Relaxed structures: La5Ge2Te

One point defect at a time was put into La5Ge2Te: Ge vacancy (site 1 of 2); Ge-on-Te antisite. The perfect cell has 32 atoms. Its lattice was held, and the atoms relaxed.

A neutral Ge vacancy (site 1 of 2) in La5Ge2Te (Fmmm), 32-atom cell, relaxed in r2SCAN:
{"group": "Cmm2", "cell": {"a": 11.819, "b": 14.06, "c": 11.819}, "sites": [["Ge", "2a", 0, 0, 0.1029], ["Ge", "2b", 0, 0.5, 0.5904], ["Ge", "2b", 0, 0.5, 0.9058], ["Ge", "4d", 0.1567, 0.5, 0.2536], ["Ge", "4d", 0.1602, 0, 0.7511], ["La", "4d", 0.2483, 0.5, 0.9997], ["La", "4d", 0.2487, 0, 0.5004], ["La", "4e", 0, 0.1347, 0.6095], ["La", "4e", 0, 0.1361, 0.8957], ["La", "4e", 0, 0.356, 0.3996], ["La", "4e", 0, 0.3612, 0.1036], ["La", "8f", 0.1426, 0.3592, 0.7471], ["La", "8f", 0.1487, 0.1415, 0.2467], ["Te", "4c", 0.25, 0.25, 0.0016], ["Te", "4c", 0.25, 0.25, 0.4995]]}

A neutral Ge vacancy (site 1 of 2) in La5Ge2Te (Fmmm), 32-atom cell, relaxed in PBEsol:
{"group": "Cmm2", "cell": {"a": 11.553, "b": 13.83, "c": 11.557}, "sites": [["Ge", "2a", 0, 0, 0.106], ["Ge", "2b", 0, 0.5, 0.5962], ["Ge", "2b", 0, 0.5, 0.8996], ["Ge", "4d", 0.1458, 0.5, 0.2522], ["Ge", "4d", 0.1564, 0, 0.7509], ["La", "4d", 0.2483, 0.5, 0.0003], ["La", "4d", 0.2493, 0, 0.499], ["La", "4e", 0, 0.1361, 0.6043], ["La", "4e", 0, 0.1381, 0.8993], ["La", "4e", 0, 0.3528, 0.4041], ["La", "4e", 0, 0.3565, 0.0972], ["La", "8f", 0.1468, 0.3562, 0.7473], ["La", "8f", 0.1531, 0.1413, 0.2487], ["Te", "4c", 0.25, 0.25, 0.0012], ["Te", "4c", 0.25, 0.25, 0.5]]}

A neutral Ge-on-Te antisite in La5Ge2Te (Fmmm), 32-atom cell, relaxed in r2SCAN:
{"group": "C222", "cell": {"a": 11.819, "b": 14.06, "c": 11.819}, "sites": [["Ge", "2c", 0, 0.5, 0.5], ["Ge", "4k", 0.25, 0.25, 0.0967], ["Ge", "4k", 0.25, 0.25, 0.4039], ["Ge", "8l", 0.0962, 0.2505, 0.75], ["La", "4g", 0, 0.2457, 0], ["La", "4h", 0, 0.2788, 0.5], ["La", "8l", 0.101, 0.3919, 0.2534], ["La", "8l", 0.1016, 0.1133, 0.2525], ["La", "8l", 0.2494, 0.1102, 0.5999], ["La", "8l", 0.2497, 0.1116, 0.8973], ["Te", "2a", 0, 0, 0], ["Te", "2b", 0, 0.5, 0], ["Te", "2d", 0, 0, 0.5]]}

A neutral Ge-on-Te antisite in La5Ge2Te (Fmmm), 32-atom cell, relaxed in PBEsol:
{"group": "C222", "cell": {"a": 11.553, "b": 13.83, "c": 11.557}, "sites": [["Ge", "2c", 0, 0.5, 0.5], ["Ge", "4k", 0.25, 0.25, 0.1074], ["Ge", "4k", 0.25, 0.25, 0.3919], ["Ge", "8l", 0.1067, 0.2497, 0.7487], ["La", "4g", 0, 0.2473, 0], ["La", "4h", 0, 0.2738, 0.5], ["La", "8l", 0.0919, 0.3959, 0.2527], ["La", "8l", 0.0944, 0.1091, 0.2504], ["La", "8l", 0.2484, 0.3935, 0.5906], ["La", "8l", 0.25, 0.3916, 0.9047], ["Te", "2a", 0, 0, 0], ["Te", "2b", 0, 0.5, 0], ["Te", "2d", 0, 0, 0.5]]}
